Relaxed structures: YNbO4

In YNbO4, one Nb atom in 4 was replaced by Mo or W. All runs used one cell of 24 atoms, in which the atoms and the lattice relaxed.

Mo substituting for Nb in YNbO4 (P2/c), 1 in 4, spin-polarized, relaxed in r2SCAN (VASP):
24
Lattice="-5.0251 4.8399 -0.4058 0.189 -5.085 -5.4442 -0.7063 -5.1068 5.3809" pbc="T T T"
Y -1.117 -2.599 -4.136
O -4.453 1.033 -3.527
O -2.956 -1.409 -3.409
O -2.12 -3.912 -2.447
O -0.668 -6.399 -2.332
Y -3.976 -2.737 -1.744
Mo -1.489 -5.158 -1.239
Nb -1.23 -0.062 -1.21
O -2.805 -6.424 -0.588
O -2.576 -1.323 -0.54
O -0.53 -8.996 -0.386
O -0.298 -3.894 -0.376
O -5.275 -1.451 -0.11
O -5.003 3.635 -0.082
O -2.963 -4.03 0.076
O -2.717 1.076 0.102
Nb -4.307 -5.283 0.738
Nb -4.059 -0.201 0.769
Y -1.568 -2.62 1.276
O -4.898 1.027 1.885
O -3.401 -1.415 2.004
O -2.593 -3.949 2.934
O -1.085 -6.383 3.054
Y -4.423 -2.748 3.658

Mo substituting for Nb in YNbO4 (P2/c), 1 in 4, spin-polarized, relaxed in PBEsol (GPAW):
24
Lattice="-4.9641 4.7871 -0.4009 0.1676 -5.0511 -5.3997 -0.7201 -5.0728 5.3335" pbc="T T T"
Y -1.118 -2.585 -4.106
O -4.402 1.016 -3.494
O -2.947 -1.419 -3.376
O -2.106 -3.891 -2.432
O -0.697 -6.361 -2.321
Y -3.954 -2.734 -1.727
Mo -1.497 -5.129 -1.223
Nb -1.221 -0.067 -1.191
O -2.814 -6.393 -0.582
O -2.565 -1.328 -0.533
O -0.555 -8.932 -0.382
O -0.303 -3.867 -0.37
O -5.246 -1.461 -0.114
O -4.952 3.587 -0.083
O -2.943 -4.015 0.071
O -2.685 1.062 0.099
Nb -4.29 -5.263 0.723
Nb -4.025 -0.215 0.755
Y -1.564 -2.609 1.261
O -4.843 1.008 1.875
O -3.388 -1.426 1.988
O -2.577 -3.926 2.905
O -1.11 -6.348 3.022
Y -4.397 -2.745 3.629

W substituting for Nb in YNbO4 (P2/c), 1 in 4, spin-polarized, relaxed in r2SCAN (VASP):
24
Lattice="-5.0055 4.8305 -0.4042 0.1745 -5.0923 -5.4573 -0.7228 -5.1142 5.3913" pbc="T T T"
Y -1.127 -2.612 -4.137
O -4.43 1.03 -3.543
O -2.963 -1.425 -3.421
O -2.121 -3.92 -2.461
O -0.693 -6.414 -2.347
Y -3.98 -2.753 -1.76
W -1.505 -5.169 -1.215
Nb -1.23 -0.066 -1.201
O -2.841 -6.451 -0.596
O -2.592 -1.332 -0.547
O -0.542 -9.009 -0.393
O -0.29 -3.891 -0.38
O -5.307 -1.446 -0.108
O -5.001 3.629 -0.075
O -2.942 -4.068 0.082
O -2.699 1.064 0.11
Nb -4.323 -5.308 0.733
Nb -4.052 -0.209 0.765
Y -1.572 -2.622 1.287
O -4.884 1.018 1.887
O -3.416 -1.437 1.997
O -2.596 -3.959 2.949
O -1.114 -6.397 3.067
Y -4.428 -2.764 3.665

W substituting for Nb in YNbO4 (P2/c), 1 in 4, spin-polarized, relaxed in PBEsol (GPAW):
24
Lattice="-4.9472 4.7776 -0.3995 0.1538 -5.0573 -5.4121 -0.7357 -5.079 5.3435" pbc="T T T"
Y -1.128 -2.597 -4.108
O -4.384 1.014 -3.508
O -2.955 -1.438 -3.386
O -2.109 -3.906 -2.447
O -0.72 -6.367 -2.337
Y -3.958 -2.749 -1.742
W -1.513 -5.139 -1.2
Nb -1.221 -0.07 -1.185
O -2.846 -6.412 -0.592
O -2.58 -1.338 -0.54
O -0.568 -8.942 -0.389
O -0.298 -3.868 -0.376
O -5.279 -1.452 -0.113
O -4.95 3.577 -0.077
O -2.923 -4.054 0.076
O -2.67 1.053 0.106
Nb -4.311 -5.288 0.722
Nb -4.016 -0.221 0.757
Y -1.569 -2.612 1.27
O -4.832 1.004 1.878
O -3.401 -1.449 1.983
O -2.58 -3.934 2.919
O -1.136 -6.36 3.033
Y -4.403 -2.76 3.636
